Relaxed structures: Sc2AlN3

A uniaxial stress strained Sc2AlN3 along [001]. Positive strain is tensile. Indices refer to the conventional cell of the ordered crystal (Immm). On the cubic axes of the simpler crystal in which Al and Sc aren't told apart, [001] is of the type <110>. The atoms and the rest of the lattice relaxed, so that the only stress is the imposed one.

Sc2AlN3 (Immm), relaxed in HSE06 (VASP):
{"group": "Immm", "cell": {"a": 3.066, "b": 4.433, "c": 9.186}, "sites": [["Al", "2a", 0, 0, 0], ["N", "2d", 0, 0.5, 0], ["N", "4j", 0, 0.5, 0.3447], ["Sc", "4i", 0, 0, 0.334]]}

Sc2AlN3 (Immm), -0.5% uniaxial strain along [001], relaxed in HSE06 (VASP):
{"group": "Immm", "cell": {"a": 3.067, "b": 4.441, "c": 9.14}, "sites": [["Al", "2a", 0, 0, 0], ["N", "2d", 0, 0.5, 0], ["N", "4j", 0, 0.5, 0.3448], ["Sc", "4i", 0, 0, 0.3338]]}

Sc2AlN3 (Immm), -0.5% uniaxial strain along [001], relaxed in PBEsol (VASP):
{"group": "Immm", "cell": {"a": 3.062, "b": 4.426, "c": 9.112}, "sites": [["Al", "2a", 0, 0, 0], ["N", "2d", 0, 0.5, 0], ["N", "4j", 0, 0.5, 0.3443], ["Sc", "4i", 0, 0, 0.3333]]}

Sc2AlN3 (Immm), -0.5% uniaxial strain along [001], relaxed in r2SCAN (VASP):
{"group": "Immm", "cell": {"a": 3.072, "b": 4.453, "c": 9.162}, "sites": [["Al", "2a", 0, 0, 0], ["N", "2d", 0, 0.5, 0], ["N", "4j", 0, 0.5, 0.3454], ["Sc", "4i", 0, 0, 0.3336]]}

Sc2AlN3 (Immm), -1% uniaxial strain along [001], relaxed in HSE06 (VASP):
{"group": "Immm", "cell": {"a": 3.068, "b": 4.449, "c": 9.094}, "sites": [["Al", "2a", 0, 0, 0], ["N", "2d", 0, 0.5, 0], ["N", "4j", 0, 0.5, 0.3448], ["Sc", "4i", 0, 0, 0.3336]]}

Sc2AlN3 (Immm), -1% uniaxial strain along [001], relaxed in PBEsol (VASP):
{"group": "Immm", "cell": {"a": 3.064, "b": 4.433, "c": 9.066}, "sites": [["Al", "2a", 0, 0, 0], ["N", "2d", 0, 0.5, 0], ["N", "4j", 0, 0.5, 0.3443], ["Sc", "4i", 0, 0, 0.3331]]}

Sc2AlN3 (Immm), -1% uniaxial strain along [001], relaxed in r2SCAN (VASP):
{"group": "Immm", "cell": {"a": 3.073, "b": 4.461, "c": 9.116}, "sites": [["Al", "2a", 0, 0, 0], ["N", "2d", 0, 0.5, 0], ["N", "4j", 0, 0.5, 0.3455], ["Sc", "4i", 0, 0, 0.3334]]}

Sc2AlN3 (Immm), -1.5% uniaxial strain along [001], relaxed in HSE06 (VASP):
{"group": "Immm", "cell": {"a": 3.069, "b": 4.456, "c": 9.048}, "sites": [["Al", "2a", 0, 0, 0], ["N", "2d", 0, 0.5, 0], ["N", "4j", 0, 0.5, 0.3448], ["Sc", "4i", 0, 0, 0.3334]]}

Sc2AlN3 (Immm), -1.5% uniaxial strain along [001], relaxed in PBEsol (VASP):
{"group": "Immm", "cell": {"a": 3.065, "b": 4.44, "c": 9.02}, "sites": [["Al", "2a", 0, 0, 0], ["N", "2d", 0, 0.5, 0], ["N", "4j", 0, 0.5, 0.3443], ["Sc", "4i", 0, 0, 0.3329]]}

Sc2AlN3 (Immm), -1.5% uniaxial strain along [001], relaxed in r2SCAN (VASP):
{"group": "Immm", "cell": {"a": 3.075, "b": 4.468, "c": 9.07}, "sites": [["Al", "2a", 0, 0, 0], ["N", "2d", 0, 0.5, 0], ["N", "4j", 0, 0.5, 0.3455], ["Sc", "4i", 0, 0, 0.3332]]}

Sc2AlN3 (Immm), -1.5% uniaxial strain along [001], other dimensions held, relaxed in HSE06 (VASP):
{"group": "Immm", "cell": {"a": 3.066, "b": 4.433, "c": 9.048}, "sites": [["Al", "2a", 0, 0, 0], ["N", "2d", 0, 0.5, 0], ["N", "4j", 0, 0.5, 0.3448], ["Sc", "4i", 0, 0, 0.3335]]}

Sc2AlN3 (Immm), -1.5% uniaxial strain along [001], other dimensions held, relaxed in PBEsol (VASP):
{"group": "Immm", "cell": {"a": 3.061, "b": 4.419, "c": 9.02}, "sites": [["Al", "2a", 0, 0, 0], ["N", "2d", 0, 0.5, 0], ["N", "4j", 0, 0.5, 0.3443], ["Sc", "4i", 0, 0, 0.333]]}

Sc2AlN3 (Immm), -1.5% uniaxial strain along [001], other dimensions held, relaxed in r2SCAN (VASP):
{"group": "Immm", "cell": {"a": 3.071, "b": 4.446, "c": 9.07}, "sites": [["Al", "2a", 0, 0, 0], ["N", "2d", 0, 0.5, 0], ["N", "4j", 0, 0.5, 0.3454], ["Sc", "4i", 0, 0, 0.3333]]}
